Orthorhombic Ca2CoV2O8 from first principles

The starting structure is that of Mg2CoV2O8 (Cmce), with Mg replaced by Ca.

VASP relaxed the atoms and the lattice in PBE+U, with PBE PAW potentials (O, Ca_pv, V_pv, Co), a 520 eV cutoff, Gaussian smearing of 0.05 eV, U = 3.25 eV on V d, U = 3.32 eV on Co d and 4×4×3 k-points along the computed cell's own vectors. r2SCAN was run once at that geometry, with no U, from the same starting spins. The spins are collinear and spin–orbit coupling is left out, so no moment has an orbital part. An atom's moment is the part within a sphere round it, so the atoms' moments needn't add up to the cell's. In a test, such moments on V to Ni lay typically 0.2 to 0.4 μB from measured ordered moments. In a test, a search of spin orders like the one below ended with antiparallel spins for three in four known antiferromagnets, and with parallel ones for seven in eight ferromagnets.

Computing times, on virtual CPUs of a shared server
Method | k-points | Work | Runs | Total CPU time
PBE+U (VASP) | 4×4×3 | 1 cell of 26 atoms, relaxed | 9 | 7.5 h
r2SCAN (VASP) | 4×4×3 | 1 cell of 26 atoms, fixed geometry | 1 | 76 min
A total includes any relaxation, mostly from another method's geometry, and further runs for band edges, spin states, other properties or references, whose cells and meshes can differ.

The PBE+U formation energy is against the pure elements, each relaxed by the same method but with no U on V or Co. It includes the fitted corrections of Wang et al. (2021) that the Materials Project uses: −0.687 eV for each O, −1.700 eV for each V and −1.638 eV for each Co. In a test on known compounds, such values lay typically 0.05 eV per atom from measured enthalpies, and over 0.18 in one case of ten. It doesn't show whether the crystal is stable against other compounds.

The crystal is orthorhombic (Cmce). Its 26-atom cell in fractional coordinates:
a, b, c = 7.065, 7.065, 8.533 Å; α, β, γ = 90°, 90°, 124.32°
O 0.8256 0.6081 0.4824
O 0.6081 0.8256 0.5176
O 0.1081 0.3256 0.9824
O 0.3256 0.1081 0.0176
O 0.1744 0.3919 0.5176
O 0.3919 0.1744 0.4824
O 0.8919 0.6744 0.0176
O 0.6744 0.8919 0.9824
O 0.2701 0.7299 0.7327
O 0.7299 0.2701 0.2673
O 0.2299 0.7701 0.2327
O 0.7701 0.2299 0.7673
O 0.0055 0.9945 0.7329
O 0.9945 0.0055 0.2671
O 0.4945 0.5055 0.2329
O 0.5055 0.4945 0.7671
Ca 0.8963 0.6037 0.75
Ca 0.6037 0.8963 0.25
Ca 0.1037 0.3963 0.25
Ca 0.3963 0.1037 0.75
V 0.3907 0.6093 0.6326
V 0.6093 0.3907 0.3674
V 0.1093 0.8907 0.1326
V 0.8907 0.1093 0.8674
Co 0 0 0.5
Co 0.5 0.5 0

Spin moments in μB, in the same order of atoms:
PBE+U: 0.01 0.01 −0.01 −0.01 0.01 0.01 −0.01 −0.01 −0.01 −0.01 0.01 0.01 0.03 0.03 −0.03 −0.03 0.00 0.00 0.00 0.00 0.03 0.03 −0.03 −0.03 2.71 −2.71
r2SCAN: 0.02 0.02 −0.02 −0.02 0.02 0.02 −0.02 −0.02 −0.01 −0.01 0.01 0.01 0.04 0.04 −0.04 −0.04 0.00 0.00 0.00 0.00 0.03 0.03 −0.03 −0.03 2.67 −2.67

Property | Method and value
Net spin moment of the 26-atom cell | PBE+U gives 0.00 μB, r2SCAN gives 0.00 μB
Formation energy | PBE+U gives −2.604 eV/atom
Volume | PBE+U gives 13.53 Å³ per atom

In PBE+U the state given has antiparallel spins that cancel, and a gap at the computed k-points. Its spins started with sizes of 4 μB on Co. The crystal was first relaxed from a start with parallel spins, and one other pattern of signs was then tried at that geometry. That lay 3 meV per atom of Co below the first state, so it was relaxed in its turn and is the one given. The first had parallel spins, with a net moment of 6.00 μB for this cell. So small a difference leaves the true order open. The same was done from low starting moments on Co, which ended 66 meV per atom higher, with up to 1.0 μB on Co. The relaxation kept the symmetry of the atoms and their starting spins. Any distortions of under 0.02 Å were then averaged out.